Relaxed structures: YZn

In YZn, a fraction x of the Zn atoms was replaced by Cu. Every composition used one cell of 4 atoms with 2 of these sites, and the atoms and the lattice relaxed.

YZn (Pm-3m), relaxed in PW91 (GPAW):
{"group": "Pm-3m", "cell": {"a": 3.57}, "sites": [["Y", "1a", 0, 0, 0], ["Zn", "1b", 0.5, 0.5, 0.5]]}

YZn (Pm-3m), relaxed in MS2 (GPAW):
{"group": "Pm-3m", "cell": {"a": 3.547}, "sites": [["Y", "1a", 0, 0, 0], ["Zn", "1b", 0.5, 0.5, 0.5]]}

Y2ZnCu (Fm-3m), relaxed in PBE (VASP):
{"group": "Fm-3m", "cell": {"a": 7.061}, "sites": [["Cu", "4b", 0, 0, 0.5], ["Y", "8c", 0.25, 0.25, 0.25], ["Zn", "4a", 0, 0, 0]]}

Y2ZnCu (Fm-3m), relaxed in PW91 (GPAW):
{"group": "Fm-3m", "cell": {"a": 7.05}, "sites": [["Cu", "4b", 0, 0, 0.5], ["Y", "8c", 0.25, 0.25, 0.25], ["Zn", "4a", 0, 0, 0]]}

Y2ZnCu (Fm-3m), relaxed in MS2 (GPAW):
{"group": "Fm-3m", "cell": {"a": 6.999}, "sites": [["Cu", "4b", 0, 0, 0.5], ["Y", "8c", 0.25, 0.25, 0.25], ["Zn", "4a", 0, 0, 0]]}

Y2ZnCu (Fm-3m), relaxed in PBEsol (SIESTA):
{"group": "Fm-3m", "cell": {"a": 6.895}, "sites": [["Cu", "4b", 0, 0, 0.5], ["Y", "8c", 0.25, 0.25, 0.25], ["Zn", "4a", 0, 0, 0]]}

YCu (Pm-3m), relaxed in MS2 (GPAW):
{"group": "Pm-3m", "cell": {"a": 3.451}, "sites": [["Cu", "1b", 0.5, 0.5, 0.5], ["Y", "1a", 0, 0, 0]]}

YCu (Pm-3m), relaxed in PBEsol (SIESTA):
{"group": "Pm-3m", "cell": {"a": 3.402}, "sites": [["Cu", "1b", 0.5, 0.5, 0.5], ["Y", "1a", 0, 0, 0]]}
